Relaxed structures: SrRuSn3

Films of SrRuSn3 with (100) faces were cut to different thicknesses. Each has the bulk's composition, and bare surfaces. Indices refer to the conventional cell of the ordered crystal (I4mm). The in-plane lattice was held at the bulk's, and all atoms relaxed.

SrRuSn3 (I4mm), relaxed in r2SCAN+SOC:
{"group": "I4mm", "cell": {"a": 4.835, "c": 11.075}, "sites": [["Ru", "2a", 0, 0, 0.6564], ["Sn", "2a", 0, 0, 0.4284], ["Sn", "4b", 0, 0.5, 0.2479], ["Sr", "2a", 0, 0, 0.9988]]}

The (100) surface of SrRuSn3 (I4mm), 4.8 Å film, relaxed in r2SCAN:
10
Lattice="4.8352 0 0 0 11.0755 0 0 0 15.3991" pbc="T T F"
Sn 0 2.708 5.985
Sn 2.418 0.776 6.547
Sr 2.418 5.55 6.563
Sn 0 8.475 6.564
Ru 2.418 9.302 7.073
Ru 0 3.764 8.326
Sr 0 0.012 8.836
Sn 2.418 2.937 8.835
Sn 0 6.314 8.852
Sn 2.418 8.245 9.415

The (100) surface of SrRuSn3 (I4mm), 4.8 Å film, relaxed in PBEsol:
10
Lattice="4.7984 0 0 0 10.9823 0 0 0 15.3991" pbc="T T F"
Sn 0 2.673 5.955
Sn 2.399 0.776 6.524
Sr 2.399 5.505 6.611
Sn 0 8.399 6.592
Ru 2.399 9.232 7.115
Ru 0 3.74 8.284
Sr 0 0.014 8.788
Sn 2.399 2.908 8.807
Sn 0 6.267 8.875
Sn 2.399 8.164 9.444

The (100) surface of SrRuSn3 (I4mm), 4.8 Å film, relaxed in r2SCAN+SOC:
10
Lattice="4.8348 0 0 0 11.0744 0 0 0 15.3991" pbc="T T F"
Sn 0 2.709 5.994
Sn 2.417 0.779 6.539
Sr 2.417 5.55 6.569
Sn 0 8.465 6.562
Ru 2.417 9.305 7.064
Ru 0 3.768 8.335
Sr 0 0.013 8.83
Sn 2.417 2.928 8.838
Sn 0 6.316 8.86
Sn 2.417 8.247 9.405

The (100) surface of SrRuSn3 (I4mm), 7.2 Å film, relaxed in r2SCAN:
15
Lattice="4.8352 0 0 0 11.0755 0 0 0 17.7982" pbc="T T F"
Sn 0 8.401 6.288
Sn 2.418 0.831 6.511
Sn 0 2.742 6.489
Ru 2.418 9.339 6.539
Sr 2.418 5.514 6.657
Sn 2.418 2.686 8.899
Ru 0 3.839 8.899
Sn 0 6.425 8.899
Sn 2.418 8.378 8.899
Sr 0 10.985 8.899
Sr 2.418 5.514 11.141
Sn 2.418 0.831 11.287
Sn 0 2.742 11.309
Ru 2.418 9.339 11.259
Sn 0 8.401 11.511

The (100) surface of SrRuSn3 (I4mm), 7.2 Å film, relaxed in PBEsol:
15
Lattice="4.7984 0 0 0 10.9823 0 0 0 17.7982" pbc="T T F"
Sn 0 8.32 6.316
Sn 2.399 0.821 6.521
Sn 0 2.717 6.511
Ru 2.399 9.252 6.541
Sr 2.399 5.462 6.705
Sn 2.399 2.664 8.899
Ru 0 3.826 8.899
Sn 0 6.401 8.899
Sn 2.399 8.315 8.899
Sr 0 10.894 8.899
Sr 2.399 5.462 11.093
Sn 2.399 0.821 11.278
Sn 0 2.717 11.287
Ru 2.399 9.252 11.257
Sn 0 8.32 11.482

The (100) surface of SrRuSn3 (I4mm), 7.2 Å film, relaxed in r2SCAN+SOC:
15
Lattice="4.8348 0 0 0 11.0744 0 0 0 17.7982" pbc="T T F"
Sn 0 8.401 6.287
Sn 2.417 0.834 6.503
Sn 0 2.742 6.487
Ru 2.417 9.338 6.54
Sr 2.417 5.514 6.658
Sn 2.417 2.681 8.899
Ru 0 3.837 8.899
Sn 0 6.422 8.899
Sn 2.417 8.378 8.899
Sr 0 10.986 8.899
Sr 2.417 5.514 11.14
Sn 2.417 0.834 11.295
Sn 0 2.742 11.311
Ru 2.417 9.338 11.258
Sn 0 8.401 11.512

The (100) surface of SrRuSn3 (I4mm), 9.6 Å film, relaxed in r2SCAN:
20
Lattice="4.8352 0 0 0 11.0755 0 0 0 20.1974" pbc="T T F"
Sn 0 2.625 6.334
Sn 2.418 0.73 6.418
Sn 0 8.454 6.405
Sr 2.418 5.614 6.737
Ru 2.418 9.272 6.711
Ru 0 3.857 8.664
Sn 2.418 2.755 8.763
Sr 0 11.034 8.882
Sn 0 6.413 9.003
Sn 2.418 8.405 9.118
Sn 0 2.867 11.079
Sn 2.418 0.875 11.194
Sr 2.418 5.496 11.316
Sn 0 8.293 11.434
Ru 2.418 9.395 11.534
Sr 0 0.076 13.461
Ru 0 3.734 13.486
Sn 2.418 2.916 13.792
Sn 0 6.267 13.779
Sn 2.418 8.163 13.863

The (100) surface of SrRuSn3 (I4mm), 9.6 Å film, relaxed in PBEsol:
20
Lattice="4.7984 0 0 0 10.9823 0 0 0 20.1974" pbc="T T F"
Sn 0 2.589 6.334
Sn 2.399 0.714 6.432
Sn 0 8.36 6.468
Sr 2.399 5.582 6.798
Ru 2.399 9.182 6.757
Ru 0 3.843 8.632
Sn 2.399 2.739 8.743
Sr 0 10.934 8.885
Sn 0 6.379 9.032
Sn 2.399 8.339 9.163
Sn 0 2.848 11.034
Sn 2.399 0.888 11.165
Sr 2.399 5.443 11.312
Sn 0 8.23 11.454
Ru 2.399 9.334 11.565
Sr 0 0.091 13.399
Ru 0 3.691 13.441
Sn 2.399 2.869 13.729
Sn 0 6.205 13.765
Sn 2.399 8.08 13.863

The (100) surface of SrRuSn3 (I4mm), 9.6 Å film, relaxed in r2SCAN+SOC:
20
Lattice="4.8348 0 0 0 11.0744 0 0 0 20.1974" pbc="T T F"
Sn 0 2.629 6.333
Sn 2.417 0.732 6.413
Sn 0 8.452 6.403
Sr 2.417 5.616 6.737
Ru 2.417 9.273 6.71
Ru 0 3.854 8.667
Sn 2.417 2.754 8.761
Sr 0 11.032 8.879
Sn 0 6.409 9.004
Sn 2.417 8.401 9.115
Sn 0 2.864 11.082
Sn 2.417 0.872 11.193
Sr 2.417 5.495 11.318
Sn 0 8.291 11.436
Ru 2.417 9.392 11.531
Sr 0 0.078 13.46
Ru 0 3.736 13.487
Sn 2.417 2.915 13.794
Sn 0 6.269 13.785
Sn 2.417 8.167 13.864
